Relaxed structures: Co3O4

In Co3O4, one Co atom in 12 (4-fold site) was replaced by Mn or In. All runs used one cell of 28 atoms, in which the atoms and the lattice relaxed.

Co3O4 (I41/amd), relaxed in PBE (VASP) (doubtful):
{"group": "I4_1/amd", "origin": 2, "cell": {"a": 5.682, "c": 8.031}, "sites": [["Co", "4b", 0, 0.25, 0.375], ["Co", "8c", 0, 0, 0], ["O", "16h", 0, 0.0203, 0.7598]]}

Mn substituting for Co (4-fold site) in Co3O4 (I41/amd), 1 in 12, spin-polarized, relaxed in PBE (VASP) (doubtful):
{"group": "P-4m2", "cell": {"a": 5.746, "c": 8.128}, "sites": [["Co", "1b", 0.5, 0.5, 0], ["Co", "2g", 0, 0.5, 0.2498], ["Co", "4j", 0, 0.2508, 0.8765], ["Co", "4k", 0.2509, 0.5, 0.6264], ["Mn", "1d", 0, 0, 0.5], ["O", "4j", 0, 0.2238, 0.1125], ["O", "4j", 0, 0.2789, 0.6408], ["O", "4k", 0.2246, 0.5, 0.8635], ["O", "4k", 0.2755, 0.5, 0.3884]]}

In substituting for Co (4-fold site) in Co3O4 (I41/amd), 1 in 12, spin-polarized, relaxed in PBE (VASP) (doubtful):
{"group": "P-4m2", "cell": {"a": 5.788, "c": 8.187}, "sites": [["Co", "1b", 0.5, 0.5, 0], ["Co", "2g", 0, 0.5, 0.2483], ["Co", "4j", 0, 0.2517, 0.8802], ["Co", "4k", 0.2551, 0.5, 0.6285], ["In", "1d", 0, 0, 0.5], ["O", "4j", 0, 0.2223, 0.1138], ["O", "4j", 0, 0.2878, 0.648], ["O", "4k", 0.2254, 0.5, 0.8665], ["O", "4k", 0.2743, 0.5, 0.3892]]}
